Relaxed structures: LaCoSi

In LaCoSi, every Si atom was replaced by Ge, Sn or Pb. Each began in the structure of LaCoSi, and the atoms and the lattice relaxed within its symmetry.

LaCoSi (P4/nmm), spin-polarized, relaxed in PBEsol (VASP):
{"group": "P4/nmm", "origin": 2, "cell": {"a": 4.0, "c": 7.161}, "sites": [["Co", "2a", 0.25, 0.75, 0], ["La", "2c", 0.25, 0.25, 0.6862], ["Si", "2c", 0.25, 0.25, 0.1604]]}

LaCoSi (P4/nmm), spin-polarized, relaxed in LDA (our DFT code):
{"group": "P4/nmm", "origin": 2, "cell": {"a": 3.936, "c": 7.159}, "sites": [["Co", "2a", 0.25, 0.75, 0], ["La", "2c", 0.25, 0.25, 0.6827], ["Si", "2c", 0.25, 0.25, 0.1602]]}

LaCoSi (P4/nmm), spin-polarized, relaxed in TM (VASP):
{"group": "P4/nmm", "origin": 2, "cell": {"a": 4.019, "c": 7.169}, "sites": [["Co", "2a", 0.25, 0.75, 0], ["La", "2c", 0.25, 0.25, 0.6876], ["Si", "2c", 0.25, 0.25, 0.1598]]}

LaCoSi (P4/nmm), spin-polarized, relaxed in r2SCAN (our DFT code):
{"group": "P4/nmm", "origin": 2, "cell": {"a": 4.057, "c": 7.342}, "sites": [["Co", "2a", 0.25, 0.75, 0], ["La", "2c", 0.25, 0.25, 0.6956], ["Si", "2c", 0.25, 0.25, 0.1533]]}

LaCoGe (P4/nmm), spin-polarized, relaxed in PBEsol (VASP):
{"group": "P4/nmm", "origin": 2, "cell": {"a": 4.123, "c": 6.989}, "sites": [["Co", "2a", 0.25, 0.75, 0], ["Ge", "2c", 0.25, 0.25, 0.1753], ["La", "2c", 0.25, 0.25, 0.6898]]}

LaCoGe (P4/nmm), spin-polarized, relaxed in LDA (our DFT code):
{"group": "P4/nmm", "origin": 2, "cell": {"a": 4.074, "c": 6.945}, "sites": [["Co", "2a", 0.25, 0.75, 0], ["Ge", "2c", 0.25, 0.25, 0.1746], ["La", "2c", 0.25, 0.25, 0.6882]]}

LaCoSn (P4/nmm), spin-polarized, relaxed in LDA (our DFT code):
{"group": "P4/nmm", "origin": 2, "cell": {"a": 4.389, "c": 6.941}, "sites": [["Co", "2a", 0.25, 0.75, 0], ["La", "2c", 0.25, 0.25, 0.6993], ["Sn", "2c", 0.25, 0.25, 0.1912]]}

LaCoSn (P4/nmm), spin-polarized, relaxed in r2SCAN (our DFT code) (doubtful):
{"group": "P4/nmm", "origin": 2, "cell": {"a": 4.641, "c": 6.948}, "sites": [["Co", "2a", 0.25, 0.75, 0], ["La", "2c", 0.25, 0.25, 0.709], ["Sn", "2c", 0.25, 0.25, 0.1996]]}

LaCoPb (P4/nmm), spin-polarized, relaxed in LDA (our DFT code):
{"group": "P4/nmm", "origin": 2, "cell": {"a": 4.497, "c": 6.896}, "sites": [["Co", "2a", 0.25, 0.75, 0], ["La", "2c", 0.25, 0.25, 0.7119], ["Pb", "2c", 0.25, 0.25, 0.2059]]}

LaCoPb (P4/nmm), spin-polarized, relaxed in TM (VASP) (doubtful):
{"group": "P4/nmm", "origin": 2, "cell": {"a": 4.628, "c": 6.911}, "sites": [["Co", "2a", 0.25, 0.75, 0], ["La", "2c", 0.25, 0.25, 0.7132], ["Pb", "2c", 0.25, 0.25, 0.208]]}

LaCoPb (P4/nmm), spin-polarized, relaxed in r2SCAN (our DFT code) (doubtful):
{"group": "P4/nmm", "origin": 2, "cell": {"a": 4.722, "c": 6.999}, "sites": [["Co", "2a", 0.25, 0.75, 0], ["La", "2c", 0.25, 0.25, 0.718], ["Pb", "2c", 0.25, 0.25, 0.2141]]}

LaCoGe (P4/nmm), held on the lattice of LaCoSi, spin-polarized, relaxed in PBEsol (VASP):
{"group": "P4/nmm", "origin": 2, "cell": {"a": 4.0, "c": 7.161}, "sites": [["Co", "2a", 0.25, 0.75, 0], ["Ge", "2c", 0.25, 0.25, 0.1754], ["La", "2c", 0.25, 0.25, 0.6842]]}

LaCoGe (P4/nmm), held on the lattice of LaCoSi, spin-polarized, relaxed in LDA (our DFT code):
{"group": "P4/nmm", "origin": 2, "cell": {"a": 3.937, "c": 7.153}, "sites": [["Co", "2a", 0.25, 0.75, 0], ["Ge", "2c", 0.25, 0.25, 0.1748], ["La", "2c", 0.25, 0.25, 0.6805]]}

LaCoGe (P4/nmm), held on the lattice of LaCoSi, spin-polarized, relaxed in r2SCAN (our DFT code):
{"group": "P4/nmm", "origin": 2, "cell": {"a": 4.057, "c": 7.343}, "sites": [["Co", "2a", 0.25, 0.75, 0], ["Ge", "2c", 0.25, 0.25, 0.1671], ["La", "2c", 0.25, 0.25, 0.6946]]}
